Crystal record: BaZrTe3 (P63/mmc)

BaZrTe3 was derived from BaZrSe3 (P63/mmc) by replacing Se by Te.

VASP relaxed the cell in PBE, with PBE PAW potentials (Zr_sv, Te, Ba_sv), a 450 eV cutoff, Gaussian smearing of 0.1 eV. A copy was also relaxed with the machine-learned potential PET-OMat-S.

Computing times, on virtual CPUs of a shared server
Method | k-points | One run
PBE (VASP) | 5×5×5 | 4.7 min on 1 CPU
r2SCAN (VASP) | 5×5×5 | 12 min on 2 CPUs
PET-OMat-S | n/a | under 1 s on 1 CPU
One run is the wall time to compute the 10-atom cell from scratch, at fixed geometry with those k-points, plus any analysis of its bands, orbitals and charges, which differs between methods.

A machine-learned potential finds that this structure, once disturbed, distorts and gains at least 45 meV per atom. The density of states is a broadened average over interpolated bands, and can be 20% or more from the value at the Fermi level itself.

data_BaZrTe3
_symmetry_space_group_name_H-M 'P63/mmc'
_symmetry_Int_Tables_number 194
_cell_length_a 7.809
_cell_length_b 7.809
_cell_length_c 6.652
_cell_angle_alpha 90
_cell_angle_beta 90
_cell_angle_gamma 120
loop_
_atom_site_label
_atom_site_fract_x
_atom_site_fract_y
_atom_site_fract_z
Te1 0.1765 0.3531 0.25
Zr1 0 0 0
Ba1 0.6667 0.3333 0.25

At 0 K, PET-OMat-S finds it unstable, with imaginary vibration at the zone centre (down to 53i cm⁻¹).

Formation energy (eV/atom): PBE gives −1.172, PET-OMat-S gives −1.177
Volume per atom (Å³): PBE gives 35.13, PET-OMat-S gives 35.10
Density of states at E_F (states/eV per atom): PBE gives 0.39

It has no band gap in PBE, and the states at the Fermi level are mainly Te p.